Crystal record: RbAlI4O12 (C2)

RbAlI4O12 was modelled from RbAuI4O12 (C2) by replacing Au by Al.

VASP relaxed the cell in HSE06, with PBE PAW potentials (O, Al, Rb_sv, I_GW), a 520 eV cutoff, Gaussian smearing of 0.02 eV, 25% exact exchange screened at 0.2 1/Å, and energies, forces and stresses corrected to twice the k-points along each axis by r2SCAN's change. A copy was also relaxed with r2SCAN (VASP).

Computing times, on virtual CPUs of a shared Intel Xeon server
Method | k-points | One run
HSE06 (VASP) | 3×3×2 | 15 min on 16 CPUs
r2SCAN (VASP) | 4×4×3 | 5.4 min on 4 CPUs
M06-HF (VASP) | 2×2×2 | 6.8 min on 12 CPUs
One run is the wall time to compute the 18-atom cell from scratch, at fixed geometry with those k-points, plus any analysis of its bands, orbitals and charges, which differs between methods. Semilocal runs correct the energies, forces and stresses of HSE06 (VASP) for a coarse k-mesh, and a single run's time leaves them out.

An atom moved by 1.3 Å as the cell relaxed, so its bonds may not be those that it was built with. Spin-orbit coupling is left out of the properties listed below, though the crystal holds I. The formation energy's elemental references include the I2 molecule. The HSE06 k-mesh is coarse, which can put its gap about 0.1 eV off.

The crystal is monoclinic (C2). Its primitive cell in extended XYZ format, in Å:
18
Lattice="6.6756 -2.6992 -0.342 6.6756 2.6992 -0.342 -3.091 0 8.7031" pbc="T T T"
O 6.308 0.092 1.338
O 3.952 0.092 6.681
O -1.042 0.379 6.163
O 11.302 0.379 1.856
O 6.468 -0.963 3.857
O 3.792 -0.963 4.162
O 6.526 1.766 3.586
O 3.734 1.766 4.433
O 9.333 -1.583 -0.389
O 0.927 -1.583 8.408
O 8.733 1.444 1.3
O 1.527 1.444 6.719
Rb 6.676 2.597 -0.342
I 7.249 0.307 2.818
I 3.011 0.307 5.201
I 6.46 -0.923 6.686
I 3.8 -0.923 1.333
Al 5.13 -2.334 4.01

At 0 K, the machine-learned potential MACE-MPA-0 finds it unstable, with imaginary vibration at the zone centre (down to 60i cm⁻¹).

Band gap (eV): HSE06 gives 4.81, r2SCAN gives 3.75
Formation energy (eV/atom): HSE06 gives −0.831, r2SCAN gives −0.989
Volume per atom (Å³): HSE06 gives 17.11, r2SCAN gives 16.12

In HSE06 the gap is nearly direct. M06-HF typically makes a semiconductor's gap 4.5 eV too wide. The hybrid M06-HF in the program VASP disagrees on the band gap, giving 10.99 eV. The machine-learned potential MACE-MPA-0 disagrees on the volume per atom, giving 18.50 Å³.